TiAlMo (Fmm2)

TiAlMo was modelled from TiWMo (Fmm2; itself made from Mo by substitution) by replacing W by Al.

Quantum ESPRESSO relaxed the cell in PBEsol, with GBRV 1.5 ultrasoft PBEsol pseudopotentials, cutoffs of 50 Ry for the orbitals and 400 Ry for the density, and Gaussian smearing of 0.1 eV. A copy was also relaxed with the machine-learned potential MACE-MPA-0.

Computing times, on virtual CPUs of a shared server
Method | k-points | One run
PBEsol (Quantum ESPRESSO) | 14×14×14 | 1.8 min on 6 CPUs
SCAN (VASP) | 14×14×14 | not given
MACE-MPA-0 | n/a | under 1 s on 1 CPU
One run is the wall time to compute the 3-atom cell from scratch, at fixed geometry with those k-points, plus any analysis of its bands, orbitals and charges, which differs between methods.

The density of states is a broadened average over interpolated bands, and can be 20% or more from the value at the Fermi level itself. The Fermi velocity is from interpolated bands, which at times puts it 10 to 20% too low.

data_TiAlMo
_symmetry_space_group_name_H-M 'Fmm2'
_symmetry_Int_Tables_number 42
_cell_length_a 3.264
_cell_length_b 4.395
_cell_length_c 12.965
_cell_angle_alpha 90
_cell_angle_beta 90
_cell_angle_gamma 90
loop_
_atom_site_label
_atom_site_fract_x
_atom_site_fract_y
_atom_site_fract_z
Ti1 0 0 0.0032
Mo1 0 0 0.667
Al1 0 0 0.3298

Property | PBEsol | MACE-MPA-0
Formation energy (eV/atom) | −0.182 | −0.182
Volume per atom (Å³) | 15.50 | 15.84
Bulk modulus (GPa) | n/a | 160
Density of states at E_F (states/eV per atom) | 0.94 | n/a
Mean Fermi velocity (10⁵ m/s) | 3.0 | n/a

It has no band gap in PBEsol, and the states at the Fermi level are mainly Ti d and Mo d.

At 0 K, MACE-MPA-0 finds no imaginary vibration in a supercell of 12 atoms.